Relaxed structures: SnGeSb4Se8

In SnGeSb4Se8, every Se atom was replaced by S or Te. Each began in the structure of SnGeSb4Se8, and the atoms and the lattice relaxed within its symmetry.

SnGeSb4S8 (Cm), unstable to distortion according to a learned potential, relaxed in PBEsol (VASP):
{"group": "Cm", "cell": {"a": 12.277, "b": 5.457, "c": 11.106, "beta": 114.25}, "sites": [["Ge", "2a", 0.023, 0, 0.0119], ["S", "2a", 0.0023, 0.5, 0.0123], ["S", "2a", 0.0042, 0.5, 0.5165], ["S", "2a", 0.2338, 0, 0.1048], ["S", "2a", 0.234, 0.5, 0.3501], ["S", "2a", 0.2362, 0.5, 0.8544], ["S", "2a", 0.2461, 0, 0.6113], ["S", "2a", 0.4893, 0.5, 0.2467], ["S", "2a", 0.4921, 0.5, 0.7613], ["Sb", "2a", 0.0123, 0.5, 0.2517], ["Sb", "2a", 0.0129, 0.5, 0.7575], ["Sb", "2a", 0.2462, 0.5, 0.1277], ["Sb", "2a", 0.2519, 0.5, 0.6356], ["Sn", "2a", 0.0157, 0, 0.5081]]}

SnGeSb4Te8 (Cm), unstable to distortion according to a learned potential, relaxed in PBEsol (VASP):
{"group": "Cm", "cell": {"a": 13.547, "b": 6.054, "c": 12.154, "beta": 115.46}, "sites": [["Ge", "2a", 0.0182, 0, 0.0125], ["Sb", "2a", 0.012, 0.5, 0.2669], ["Sb", "2a", 0.0177, 0.5, 0.771], ["Sb", "2a", 0.2417, 0.5, 0.1326], ["Sb", "2a", 0.2478, 0.5, 0.6369], ["Sn", "2a", 0.0164, 0, 0.5101], ["Te", "2a", 0.2395, 0, 0.0906], ["Te", "2a", 0.2452, 0.5, 0.3707], ["Te", "2a", 0.251, 0.5, 0.8746], ["Te", "2a", 0.2514, 0, 0.5974], ["Te", "2a", 0.4883, 0, 0.4979], ["Te", "2a", 0.4894, 0.5, 0.2379], ["Te", "2a", 0.4896, 0, 0.9983], ["Te", "2a", 0.4919, 0.5, 0.7525]]}

SnGeSb4S8 (Cm), held on the lattice of SnGeSb4Se8, relaxed in PBEsol (VASP):
{"group": "Cm", "cell": {"a": 12.785, "b": 5.68, "c": 11.476, "beta": 114.96}, "sites": [["Ge", "2a", 0.0294, 0, 0.0103], ["S", "2a", 0.0048, 0.5, 0.0171], ["S", "2a", 0.0062, 0.5, 0.5259], ["S", "2a", 0.2275, 0.5, 0.341], ["S", "2a", 0.2301, 0.5, 0.8485], ["S", "2a", 0.2306, 0, 0.1048], ["S", "2a", 0.2454, 0, 0.6167], ["S", "2a", 0.4815, 0.5, 0.2485], ["S", "2a", 0.4857, 0.5, 0.7644], ["Sb", "2a", 0.0131, 0.5, 0.2359], ["Sb", "2a", 0.0134, 0.5, 0.7449], ["Sb", "2a", 0.2505, 0.5, 0.1355], ["Sb", "2a", 0.2574, 0.5, 0.6471], ["Sn", "2a", 0.0243, 0, 0.5094]]}
